Relaxed structures: ZnTiO3

In ZnTiO3, one Zn atom in 8 was replaced by Si or Ge. All runs used one cell of 40 atoms, in which the atoms and the lattice relaxed.

Si substituting for Zn in ZnTiO3 (R3c), 1 in 8, spin-polarized, relaxed in r2SCAN (VASP):
{"group": "R3", "cell": {"a": 10.13, "c": 13.746}, "sites": [["O", "9b", 0.0036, 0.8479, 0.0388], ["O", "9b", 0.017, 0.842, 0.7142], ["O", "9b", 0.0183, 0.6758, 0.2107], ["O", "9b", 0.0203, 0.173, 0.2193], ["O", "9b", 0.029, 0.3463, 0.719], ["O", "9b", 0.1446, 0.4772, 0.2129], ["O", "9b", 0.1459, 0.0139, 0.8899], ["O", "9b", 0.1656, 0.1433, 0.3823], ["Si", "3a", 0, 0, 0.9786], ["Ti", "3a", 0, 0, 0.2835], ["Ti", "3a", 0, 0, 0.7758], ["Ti", "9b", 0.0065, 0.5085, 0.2842], ["Ti", "9b", 0.0079, 0.5047, 0.7828], ["Zn", "3a", 0, 0, 0.4973], ["Zn", "9b", 0.0064, 0.4966, 0.5061], ["Zn", "9b", 0.0073, 0.498, 0.0024]]}

Si substituting for Zn in ZnTiO3 (R3c), 1 in 8, spin-polarized, relaxed in PBEsol (VASP):
{"group": "R3", "cell": {"a": 10.097, "c": 13.729}, "sites": [["O", "9b", 0.0041, 0.8473, 0.0391], ["O", "9b", 0.0173, 0.8423, 0.714], ["O", "9b", 0.0183, 0.6753, 0.2108], ["O", "9b", 0.0211, 0.1735, 0.2192], ["O", "9b", 0.0295, 0.347, 0.719], ["O", "9b", 0.1439, 0.4767, 0.2126], ["O", "9b", 0.1469, 0.0145, 0.8902], ["O", "9b", 0.166, 0.1435, 0.3824], ["Si", "3a", 0, 0, 0.9786], ["Ti", "3a", 0, 0, 0.2844], ["Ti", "3a", 0, 0, 0.7764], ["Ti", "9b", 0.0071, 0.5095, 0.2844], ["Ti", "9b", 0.0082, 0.5045, 0.7826], ["Zn", "3a", 0, 0, 0.4971], ["Zn", "9b", 0.0058, 0.4962, 0.506], ["Zn", "9b", 0.0074, 0.4977, 0.0019]]}

Ge substituting for Zn in ZnTiO3 (R3c), 1 in 8, relaxed in r2SCAN (VASP):
{"group": "R3", "cell": {"a": 10.271, "c": 13.697}, "sites": [["Ge", "3a", 0, 0, 0.0009], ["O", "9b", 0.0188, 0.8512, 0.7161], ["O", "9b", 0.0219, 0.1715, 0.2133], ["O", "9b", 0.0223, 0.3506, 0.7163], ["O", "9b", 0.0236, 0.6724, 0.2155], ["O", "9b", 0.132, 0.6733, 0.7151], ["O", "9b", 0.1522, 0.4792, 0.2162], ["O", "9b", 0.1581, 0.1432, 0.3809], ["O", "9b", 0.1617, 0.0177, 0.8861], ["Ti", "3a", 0, 0, 0.2768], ["Ti", "3a", 0, 0, 0.7788], ["Ti", "9b", 0.004, 0.5044, 0.2809], ["Ti", "9b", 0.1691, 0.83, 0.1134], ["Zn", "3a", 0, 0, 0.4987], ["Zn", "9b", 0.0007, 0.5003, 0.5016], ["Zn", "9b", 0.0011, 0.4991, 0.0005]]}

Ge substituting for Zn in ZnTiO3 (R3c), 1 in 8, relaxed in PBEsol (VASP):
{"group": "R3", "cell": {"a": 10.24, "c": 13.665}, "sites": [["Ge", "3a", 0, 0, 0.0022], ["O", "9b", 0.019, 0.8514, 0.7162], ["O", "9b", 0.022, 0.1713, 0.2131], ["O", "9b", 0.0223, 0.3509, 0.7163], ["O", "9b", 0.0234, 0.6724, 0.2155], ["O", "9b", 0.1329, 0.6733, 0.7152], ["O", "9b", 0.1521, 0.4788, 0.2164], ["O", "9b", 0.1582, 0.1432, 0.3809], ["O", "9b", 0.1623, 0.0181, 0.8859], ["Ti", "3a", 0, 0, 0.2766], ["Ti", "3a", 0, 0, 0.779], ["Ti", "9b", 0.0035, 0.5045, 0.2808], ["Ti", "9b", 0.1697, 0.83, 0.1133], ["Zn", "3a", 0, 0, 0.4999], ["Zn", "9b", 0.0009, 0.4991, 0.0002], ["Zn", "9b", 0.0009, 0.5001, 0.5013]]}
